Relaxed structures: InGa5P4

In InGa5P4, every In atom was replaced by Mg, Cd or Pb. Each began in the structure of InGa5P4, and the atoms and the lattice relaxed within its symmetry.

InGa5P4 (R3m), relaxed in RPBE (VASP):
{"group": "R3m", "cell": {"a": 3.916, "c": 51.819}, "sites": [["Ga", "3a", 0, 0, 0.0107], ["Ga", "3a", 0, 0, 0.1965], ["Ga", "3a", 0, 0, 0.406], ["Ga", "3a", 0, 0, 0.5919], ["Ga", "3a", 0, 0, 0.8013], ["In", "3a", 0, 0, 0.6444], ["P", "3a", 0, 0, 0.0567], ["P", "3a", 0, 0, 0.2427], ["P", "3a", 0, 0, 0.4523], ["P", "3a", 0, 0, 0.8475]]}

InGa5P4 (R3m), relaxed in PBE (CP2K):
{"group": "R3m", "cell": {"a": 3.891, "c": 51.481}, "sites": [["Ga", "3a", 0, 0, 0.1987], ["Ga", "3a", 0, 0, 0.4079], ["Ga", "3a", 0, 0, 0.5941], ["Ga", "3a", 0, 0, 0.8035], ["Ga", "3a", 0, 0, 0.9894], ["In", "3a", 0, 0, 0.3555], ["P", "3a", 0, 0, 0.1525], ["P", "3a", 0, 0, 0.5478], ["P", "3a", 0, 0, 0.7571], ["P", "3a", 0, 0, 0.9434]]}

MgGa5P4 (R3m), unstable to distortion according to a learned potential, relaxed in RPBE (VASP):
{"group": "R3m", "cell": {"a": 3.892, "c": 52.709}, "sites": [["Ga", "3a", 0, 0, 0.1984], ["Ga", "3a", 0, 0, 0.4089], ["Ga", "3a", 0, 0, 0.5928], ["Ga", "3a", 0, 0, 0.804], ["Ga", "3a", 0, 0, 0.9875], ["Mg", "3a", 0, 0, 0.3573], ["P", "3a", 0, 0, 0.153], ["P", "3a", 0, 0, 0.5473], ["P", "3a", 0, 0, 0.7587], ["P", "3a", 0, 0, 0.9421]]}

MgGa5P4 (R3m), unstable to distortion according to a learned potential, relaxed in PBE (CP2K):
{"group": "R3m", "cell": {"a": 3.868, "c": 52.483}, "sites": [["Ga", "3a", 0, 0, 0.1984], ["Ga", "3a", 0, 0, 0.4089], ["Ga", "3a", 0, 0, 0.5928], ["Ga", "3a", 0, 0, 0.8039], ["Ga", "3a", 0, 0, 0.9874], ["Mg", "3a", 0, 0, 0.3576], ["P", "3a", 0, 0, 0.153], ["P", "3a", 0, 0, 0.5473], ["P", "3a", 0, 0, 0.7587], ["P", "3a", 0, 0, 0.942]]}

CdGa5P4 (R3m), relaxed in RPBE (VASP):
{"group": "R3m", "cell": {"a": 3.902, "c": 52.698}, "sites": [["Cd", "3a", 0, 0, 0.6414], ["Ga", "3a", 0, 0, 0.0125], ["Ga", "3a", 0, 0, 0.1961], ["Ga", "3a", 0, 0, 0.4075], ["Ga", "3a", 0, 0, 0.5906], ["Ga", "3a", 0, 0, 0.8018], ["P", "3a", 0, 0, 0.0584], ["P", "3a", 0, 0, 0.2415], ["P", "3a", 0, 0, 0.453], ["P", "3a", 0, 0, 0.8472]]}

CdGa5P4 (R3m), relaxed in PBE (CP2K):
{"group": "R3m", "cell": {"a": 3.877, "c": 52.117}, "sites": [["Cd", "3a", 0, 0, 0.6422], ["Ga", "3a", 0, 0, 0.0116], ["Ga", "3a", 0, 0, 0.1964], ["Ga", "3a", 0, 0, 0.4069], ["Ga", "3a", 0, 0, 0.5914], ["Ga", "3a", 0, 0, 0.8016], ["P", "3a", 0, 0, 0.0577], ["P", "3a", 0, 0, 0.242], ["P", "3a", 0, 0, 0.4527], ["P", "3a", 0, 0, 0.8473]]}

PbGa5P4 (R3m), relaxed in RPBE (VASP):
{"group": "R3m", "cell": {"a": 3.972, "c": 51.417}, "sites": [["Ga", "3a", 0, 0, 0.1992], ["Ga", "3a", 0, 0, 0.4081], ["Ga", "3a", 0, 0, 0.5948], ["Ga", "3a", 0, 0, 0.8038], ["Ga", "3a", 0, 0, 0.99], ["P", "3a", 0, 0, 0.1524], ["P", "3a", 0, 0, 0.5479], ["P", "3a", 0, 0, 0.7568], ["P", "3a", 0, 0, 0.9437], ["Pb", "3a", 0, 0, 0.3534]]}

PbGa5P4 (R3m), relaxed in PBE (CP2K):
{"group": "R3m", "cell": {"a": 3.95, "c": 51.057}, "sites": [["Ga", "3a", 0, 0, 0.1992], ["Ga", "3a", 0, 0, 0.408], ["Ga", "3a", 0, 0, 0.5949], ["Ga", "3a", 0, 0, 0.8038], ["Ga", "3a", 0, 0, 0.9901], ["P", "3a", 0, 0, 0.1524], ["P", "3a", 0, 0, 0.5479], ["P", "3a", 0, 0, 0.7567], ["P", "3a", 0, 0, 0.9438], ["Pb", "3a", 0, 0, 0.3532]]}
